Crystal record: K2TaI6 (Fm-3m)

K2TaI6 was modelled from K2TaCl6 (Fm-3m) by replacing Cl by I.

We optimised the atoms and lattice with plane-wave r2SCAN in VASP, keeping the symmetry. For comparison we relaxed it with PBEsol (GPAW), the machine-learned potential MACE-MPA-0 and LDA (VASP).

Computing times, on virtual CPUs of a shared Intel Xeon server
Method | k-points | One run
r2SCAN (VASP) | 6×6×6 | not given
r2SCAN (GPAW) | 6×6×6 | 3.3 min on 6 CPUs
PBEsol (GPAW) | 6×6×6 | 3.1 min on 2 CPUs
LDA (VASP) | 6×6×6 | not given
SCAN (VASP) | 6×6×6 | not given
MACE-MPA-0 | n/a | under 1 s on 1 CPU
One run is the wall time to compute the 9-atom cell from scratch, at fixed geometry with those k-points, plus any analysis of its bands, orbitals and charges, which differs between methods.

A machine-learned potential finds that this structure, once disturbed, distorts and gains at least 16 meV per atom. The formation energy's elemental references include the I2 molecule. The density of states is a broadened average over interpolated bands, and can be 20% or more from the value at the Fermi level itself.

The crystal is cubic (Fm-3m). Its primitive cell in extended XYZ format, in Å:
9
Lattice="-4.0357 -5.7074 4.0357 4.0357 -5.7074 4.0357 0 0 8.0714" pbc="T T T"
I -2.066 -5.707 10.137
I 0 -8.629 8.071
I 2.066 -5.707 10.137
I 2.066 -5.707 6.006
I -2.066 -5.707 6.006
I 0 -2.786 8.071
K 0 -8.561 12.107
K 0 -2.854 4.036
Ta 0 0 0

Method | Formation energy (eV/atom) | Volume per atom (Å³) | Bulk modulus (GPa) | Density of states at E_F (states/eV per atom)
r2SCAN | −1.150 | 41.31 | n/a | 0.94
PBEsol | −1.063 | 38.77 | n/a | 0.81
MACE-MPA-0 | −1.050 | 42.08 | 11 | n/a
LDA | −1.186 | 36.47 | n/a | 0.72

It has no band gap in r2SCAN, and the states at the Fermi level are mainly Ta d.

At 0 K, MACE-MPA-0 finds it unstable, with imaginary vibration at the zone centre (down to 29i cm⁻¹).